Relaxed structures: TaNbW6

Films of TaNbW6 were cut with (010) or (100) faces. Each has the bulk's composition, and bare surfaces. Indices refer to the conventional cell of the ordered crystal (Imm2). The in-plane lattice was held at the bulk's, and all atoms relaxed.

The (100) surface of TaNbW6 (Imm2), 7.9 Å film, relaxed in r2SCAN:
40
Lattice="4.5184 0 0 0 18.0935 0 0 0 19.3533" pbc="T T F"
Nb 0 16 6.444
Ta 0 11.17 6.514
W 0 2.272 6.638
W 2.259 4.789 6.61
W 0 6.463 6.606
W 2.259 9.311 6.639
W 2.259 17.832 6.623
W 2.259 13.592 6.685
Ta 2.259 2.255 8.032
W 0 13.577 8.025
W 0 0.044 8.057
W 0 4.454 8.103
Nb 2.259 6.818 8.072
W 0 9.018 8.061
W 2.259 11.352 8.073
W 2.259 15.802 8.069
W 0 2.216 9.677
W 2.259 4.535 9.677
W 0 6.776 9.677
W 2.259 9.122 9.677
Ta 0 11.319 9.677
W 2.259 13.579 9.677
Nb 0 15.822 9.677
W 2.259 18.051 9.677
W 0 0.044 11.296
Ta 2.259 2.255 11.321
W 0 4.454 11.25
Nb 2.259 6.818 11.281
W 0 9.018 11.292
W 2.259 11.352 11.281
W 0 13.577 11.328
W 2.259 15.802 11.285
W 0 2.272 12.715
W 2.259 4.789 12.743
W 0 6.463 12.748
W 2.259 9.311 12.714
W 2.259 13.592 12.668
W 2.259 17.832 12.73
Ta 0 11.17 12.839
Nb 0 16 12.91

The (100) surface of TaNbW6 (Imm2), 7.9 Å film, relaxed in PBEsol:
40
Lattice="4.495 0 0 0 18.0028 0 0 0 19.3533" pbc="T T F"
Ta 0 11.124 6.526
Nb 0 15.899 6.478
W 2.248 4.752 6.627
W 0 6.441 6.624
W 2.248 17.777 6.65
W 0 2.262 6.651
W 2.248 9.246 6.661
W 2.248 13.515 6.696
Ta 2.248 2.243 8.037
W 0 13.51 8.034
W 0 0.039 8.067
W 0 4.433 8.112
Nb 2.248 6.79 8.079
W 0 8.968 8.066
W 2.248 11.294 8.081
W 2.248 15.726 8.073
W 0 2.206 9.677
W 2.248 4.512 9.677
W 0 6.742 9.677
W 2.248 9.071 9.677
Ta 0 11.26 9.677
W 2.248 13.516 9.677
Nb 0 15.744 9.677
W 2.248 17.964 9.677
W 0 4.433 11.242
W 0 0.039 11.287
Ta 2.248 2.243 11.316
Nb 2.248 6.79 11.275
W 0 8.968 11.287
W 2.248 11.294 11.272
W 0 13.51 11.319
W 2.248 15.726 11.28
W 0 2.262 12.703
W 2.248 4.752 12.726
W 0 6.441 12.729
W 2.248 9.246 12.693
W 2.248 13.515 12.657
W 2.248 17.777 12.704
Ta 0 11.124 12.827
Nb 0 15.899 12.875
